Relaxed structures: Mg2Cd3SSe4

Biaxial strain was applied to Mg2Cd3SSe4 in the (0001) plane. Positive strain is tensile. Indices refer to the conventional cell of the ordered crystal (R3m). The atoms and the rest of the lattice relaxed, so that the only stress is the imposed one.

Mg2Cd3SSe4 (R3m), relaxed in r2SCAN (our DFT code):
{"group": "R3m", "cell": {"a": 4.244, "c": 52.067}, "sites": [["Cd", "3a", 0, 0, 0.3989], ["Cd", "3a", 0, 0, 0.5976], ["Cd", "3a", 0, 0, 0.8015], ["Mg", "3a", 0, 0, 0.2028], ["Mg", "3a", 0, 0, 0.9991], ["S", "3a", 0, 0, 0.5486], ["Se", "3a", 0, 0, 0.1534], ["Se", "3a", 0, 0, 0.3478], ["Se", "3a", 0, 0, 0.7507], ["Se", "3a", 0, 0, 0.9496]]}

Mg2Cd3SSe4 (R3m), relaxed in vdW-DF2 (VASP):
{"group": "R3m", "cell": {"a": 4.361, "c": 53.733}, "sites": [["Cd", "3a", 0, 0, 0.1981], ["Cd", "3a", 0, 0, 0.4026], ["Cd", "3a", 0, 0, 0.6017], ["Mg", "3a", 0, 0, 0.0011], ["Mg", "3a", 0, 0, 0.7969], ["S", "3a", 0, 0, 0.4517], ["Se", "3a", 0, 0, 0.0499], ["Se", "3a", 0, 0, 0.2492], ["Se", "3a", 0, 0, 0.6531], ["Se", "3a", 0, 0, 0.8456]]}

Mg2Cd3SSe4 (R3m), -1.5% biaxial strain in the (0001) plane, relaxed in r2SCAN (our DFT code):
{"group": "R3m", "cell": {"a": 4.181, "c": 52.723}, "sites": [["Cd", "3a", 0, 0, 0.3984], ["Cd", "3a", 0, 0, 0.5972], ["Cd", "3a", 0, 0, 0.8011], ["Mg", "3a", 0, 0, 0.2025], ["Mg", "3a", 0, 0, 0.9987], ["S", "3a", 0, 0, 0.549], ["Se", "3a", 0, 0, 0.1538], ["Se", "3a", 0, 0, 0.3482], ["Se", "3a", 0, 0, 0.7511], ["Se", "3a", 0, 0, 0.95]]}

Mg2Cd3SSe4 (R3m), -1.5% biaxial strain in the (0001) plane, relaxed in PBEsol (our DFT code):
{"group": "R3m", "cell": {"a": 4.161, "c": 52.328}, "sites": [["Cd", "3a", 0, 0, 0.1989], ["Cd", "3a", 0, 0, 0.4029], ["Cd", "3a", 0, 0, 0.6013], ["Mg", "3a", 0, 0, 0.0012], ["Mg", "3a", 0, 0, 0.7974], ["S", "3a", 0, 0, 0.451], ["Se", "3a", 0, 0, 0.0503], ["Se", "3a", 0, 0, 0.2489], ["Se", "3a", 0, 0, 0.6515], ["Se", "3a", 0, 0, 0.8465]]}

Mg2Cd3SSe4 (R3m), -1.5% biaxial strain in the (0001) plane, relaxed in vdW-DF2 (VASP):
{"group": "R3m", "cell": {"a": 4.297, "c": 54.325}, "sites": [["Cd", "3a", 0, 0, 0.3979], ["Cd", "3a", 0, 0, 0.597], ["Cd", "3a", 0, 0, 0.8015], ["Mg", "3a", 0, 0, 0.203], ["Mg", "3a", 0, 0, 0.9986], ["S", "3a", 0, 0, 0.5485], ["Se", "3a", 0, 0, 0.1548], ["Se", "3a", 0, 0, 0.3472], ["Se", "3a", 0, 0, 0.7511], ["Se", "3a", 0, 0, 0.9504]]}

Mg2Cd3SSe4 (R3m), -0.75% biaxial strain in the (0001) plane, relaxed in r2SCAN (our DFT code):
{"group": "R3m", "cell": {"a": 4.212, "c": 52.394}, "sites": [["Cd", "3a", 0, 0, 0.1987], ["Cd", "3a", 0, 0, 0.4026], ["Cd", "3a", 0, 0, 0.6014], ["Mg", "3a", 0, 0, 0.0011], ["Mg", "3a", 0, 0, 0.7973], ["S", "3a", 0, 0, 0.4512], ["Se", "3a", 0, 0, 0.0502], ["Se", "3a", 0, 0, 0.2491], ["Se", "3a", 0, 0, 0.652], ["Se", "3a", 0, 0, 0.8464]]}

Mg2Cd3SSe4 (R3m), -0.75% biaxial strain in the (0001) plane, relaxed in PBEsol (our DFT code):
{"group": "R3m", "cell": {"a": 4.192, "c": 51.978}, "sites": [["Cd", "3a", 0, 0, 0.3989], ["Cd", "3a", 0, 0, 0.5973], ["Cd", "3a", 0, 0, 0.8013], ["Mg", "3a", 0, 0, 0.2028], ["Mg", "3a", 0, 0, 0.9989], ["S", "3a", 0, 0, 0.5488], ["Se", "3a", 0, 0, 0.1533], ["Se", "3a", 0, 0, 0.3483], ["Se", "3a", 0, 0, 0.7509], ["Se", "3a", 0, 0, 0.9495]]}

Mg2Cd3SSe4 (R3m), -0.75% biaxial strain in the (0001) plane, relaxed in vdW-DF2 (VASP):
{"group": "R3m", "cell": {"a": 4.329, "c": 54.02}, "sites": [["Cd", "3a", 0, 0, 0.3981], ["Cd", "3a", 0, 0, 0.5972], ["Cd", "3a", 0, 0, 0.8017], ["Mg", "3a", 0, 0, 0.203], ["Mg", "3a", 0, 0, 0.9988], ["S", "3a", 0, 0, 0.5484], ["Se", "3a", 0, 0, 0.1546], ["Se", "3a", 0, 0, 0.3471], ["Se", "3a", 0, 0, 0.7509], ["Se", "3a", 0, 0, 0.9503]]}

Mg2Cd3SSe4 (R3m), +0.75% biaxial strain in the (0001) plane, relaxed in r2SCAN (our DFT code):
{"group": "R3m", "cell": {"a": 4.276, "c": 51.742}, "sites": [["Cd", "3a", 0, 0, 0.3991], ["Cd", "3a", 0, 0, 0.5978], ["Cd", "3a", 0, 0, 0.8018], ["Mg", "3a", 0, 0, 0.2029], ["Mg", "3a", 0, 0, 0.9992], ["S", "3a", 0, 0, 0.5485], ["Se", "3a", 0, 0, 0.1532], ["Se", "3a", 0, 0, 0.3477], ["Se", "3a", 0, 0, 0.7505], ["Se", "3a", 0, 0, 0.9494]]}

Mg2Cd3SSe4 (R3m), +0.75% biaxial strain in the (0001) plane, relaxed in PBEsol (our DFT code):
{"group": "R3m", "cell": {"a": 4.256, "c": 51.296}, "sites": [["Cd", "3a", 0, 0, 0.3993], ["Cd", "3a", 0, 0, 0.5977], ["Cd", "3a", 0, 0, 0.8018], ["Mg", "3a", 0, 0, 0.2031], ["Mg", "3a", 0, 0, 0.9993], ["S", "3a", 0, 0, 0.5484], ["Se", "3a", 0, 0, 0.1529], ["Se", "3a", 0, 0, 0.3479], ["Se", "3a", 0, 0, 0.7505], ["Se", "3a", 0, 0, 0.9491]]}

Mg2Cd3SSe4 (R3m), +0.75% biaxial strain in the (0001) plane, relaxed in vdW-DF2 (VASP):
{"group": "R3m", "cell": {"a": 4.395, "c": 53.423}, "sites": [["Cd", "3a", 0, 0, 0.1979], ["Cd", "3a", 0, 0, 0.4024], ["Cd", "3a", 0, 0, 0.6015], ["Mg", "3a", 0, 0, 0.001], ["Mg", "3a", 0, 0, 0.7968], ["S", "3a", 0, 0, 0.4518], ["Se", "3a", 0, 0, 0.0501], ["Se", "3a", 0, 0, 0.2494], ["Se", "3a", 0, 0, 0.6532], ["Se", "3a", 0, 0, 0.8458]]}

Mg2Cd3SSe4 (R3m), +1.5% biaxial strain in the (0001) plane, relaxed in r2SCAN (our DFT code):
{"group": "R3m", "cell": {"a": 4.308, "c": 51.422}, "sites": [["Cd", "3a", 0, 0, 0.3993], ["Cd", "3a", 0, 0, 0.598], ["Cd", "3a", 0, 0, 0.802], ["Mg", "3a", 0, 0, 0.203], ["Mg", "3a", 0, 0, 0.9994], ["S", "3a", 0, 0, 0.5483], ["Se", "3a", 0, 0, 0.1529], ["Se", "3a", 0, 0, 0.3475], ["Se", "3a", 0, 0, 0.7503], ["Se", "3a", 0, 0, 0.9493]]}

Mg2Cd3SSe4 (R3m), +1.5% biaxial strain in the (0001) plane, relaxed in PBEsol (our DFT code):
{"group": "R3m", "cell": {"a": 4.287, "c": 50.961}, "sites": [["Cd", "3a", 0, 0, 0.3995], ["Cd", "3a", 0, 0, 0.5979], ["Cd", "3a", 0, 0, 0.802], ["Mg", "3a", 0, 0, 0.2032], ["Mg", "3a", 0, 0, 0.9995], ["S", "3a", 0, 0, 0.5483], ["Se", "3a", 0, 0, 0.1527], ["Se", "3a", 0, 0, 0.3477], ["Se", "3a", 0, 0, 0.7503], ["Se", "3a", 0, 0, 0.9489]]}

Mg2Cd3SSe4 (R3m), +1.5% biaxial strain in the (0001) plane, relaxed in vdW-DF2 (VASP):
{"group": "R3m", "cell": {"a": 4.428, "c": 53.13}, "sites": [["Cd", "3a", 0, 0, 0.3987], ["Cd", "3a", 0, 0, 0.5978], ["Cd", "3a", 0, 0, 0.8022], ["Mg", "3a", 0, 0, 0.2033], ["Mg", "3a", 0, 0, 0.9992], ["S", "3a", 0, 0, 0.5481], ["Se", "3a", 0, 0, 0.154], ["Se", "3a", 0, 0, 0.3466], ["Se", "3a", 0, 0, 0.7504], ["Se", "3a", 0, 0, 0.9498]]}

Mg2Cd3SSe4 (R3m), +1.5% biaxial strain in the (0001) plane, other dimensions held, relaxed in r2SCAN (our DFT code):
{"group": "R3m", "cell": {"a": 4.308, "c": 52.07}, "sites": [["Cd", "3a", 0, 0, 0.3992], ["Cd", "3a", 0, 0, 0.5978], ["Cd", "3a", 0, 0, 0.8017], ["Mg", "3a", 0, 0, 0.2028], ["Mg", "3a", 0, 0, 0.9992], ["S", "3a", 0, 0, 0.5486], ["Se", "3a", 0, 0, 0.153], ["Se", "3a", 0, 0, 0.3477], ["Se", "3a", 0, 0, 0.7505], ["Se", "3a", 0, 0, 0.9494]]}

Mg2Cd3SSe4 (R3m), +1.5% biaxial strain in the (0001) plane, other dimensions held, relaxed in PBEsol (our DFT code):
{"group": "R3m", "cell": {"a": 4.287, "c": 51.636}, "sites": [["Cd", "3a", 0, 0, 0.3994], ["Cd", "3a", 0, 0, 0.5978], ["Cd", "3a", 0, 0, 0.8017], ["Mg", "3a", 0, 0, 0.203], ["Mg", "3a", 0, 0, 0.9993], ["S", "3a", 0, 0, 0.5486], ["Se", "3a", 0, 0, 0.1528], ["Se", "3a", 0, 0, 0.348], ["Se", "3a", 0, 0, 0.7505], ["Se", "3a", 0, 0, 0.9491]]}

Mg2Cd3SSe4 (R3m), +1.5% biaxial strain in the (0001) plane, other dimensions held, relaxed in vdW-DF2 (VASP):
{"group": "R3m", "cell": {"a": 4.428, "c": 53.736}, "sites": [["Cd", "3a", 0, 0, 0.3986], ["Cd", "3a", 0, 0, 0.5976], ["Cd", "3a", 0, 0, 0.8021], ["Mg", "3a", 0, 0, 0.2031], ["Mg", "3a", 0, 0, 0.999], ["S", "3a", 0, 0, 0.5482], ["Se", "3a", 0, 0, 0.1541], ["Se", "3a", 0, 0, 0.3468], ["Se", "3a", 0, 0, 0.7506], ["Se", "3a", 0, 0, 0.9499]]}
